Computed properties of ScPdCuZn (F-43m)

ScPdCuZn was derived from ScPdAuZn (F-43m) by replacing Au by Cu.

r2SCAN: meta-GGA DFT (our DFT code), gave the structure
HSE06: hybrid DFT (our DFT code), relaxed for itself

Computing times, on virtual CPUs of a shared Intel Xeon server
Method | k-points | One run
r2SCAN (our DFT code) | 11×11×11 | 55 s on 1 CPU
mBEEF (VASP) | 11×11×11 | not given
LAK (VASP) | 11×11×11 | not given
HSE03+SOC (our DFT code) | 9×9×9 | 2 min on 16 CPUs
HSE06 (our DFT code) | 9×9×9 | 57 s on 4 CPUs
One run is the wall time to compute the 4-atom cell from scratch, at fixed geometry with those k-points, plus any analysis of its bands, orbitals and charges, which differs between methods.

A machine-learned potential finds that this structure, once disturbed, distorts and gains at least 11 meV per atom. The plasma energy is the unscreened one, from the bands' slopes on the Fermi surface, which was sampled on a fine grid of its own, and not on the k-mesh. It is not the plasmon's energy, which is shifted by transitions between bands. Among metals that have been measured, Drude fits to optical data mostly come within 10% of such values for simple and noble metals. They are up to about 40% lower for transition metals and their compounds, and lower still for strongly correlated ones. The product ρλ of resistivity and mean free path follows from the Fermi surface alone, which was sampled on a fine grid of its own, and not on the k-mesh. It assumes one mean free path λ for all electrons, and gives neither ρ nor λ by itself. The smaller it is, the less resistivity a thin film's or wire's surfaces add. As a guide to real films it is rough: among metals that have been measured, fits to resistivity against thickness match it for some, and are larger for most, at times tenfold. HSE06 tends to make a metal's bands too wide and its moments too large, so a GGA is often nearer to measurement.

Method | Formation energy (eV/atom) | Volume per atom (Å³) | Drude plasma energy (mean over directions), in eV | Resistivity times mean free path, ρλ (mean over directions), in 10⁻¹⁶ Ω m²
r2SCAN | −0.518 | 15.21 | 6.20 | 8.81
HSE06 | −0.585 | 15.61 | n/a | n/a

It has no band gap in r2SCAN. It has none in HSE03+SOC or HSE06 either.

At 0 K, PBEsol in our DFT code finds no imaginary vibration at the zone centre, though the machine-learned potential MACE-MPA-0 finds it unstable, with imaginary vibration in a supercell of 32 atoms (down to 29i cm⁻¹).

The crystal is cubic (F-43m). Its primitive cell in POSCAR format:
ScPdCuZn
1.0
0 3.1214 3.1214
3.1214 0 3.1214
3.1214 3.1214 0
Sc Zn Pd Cu
1 1 1 1
Direct
0 0 0
0.5 0.5 0.5
0.75 0.75 0.75
0.25 0.25 0.25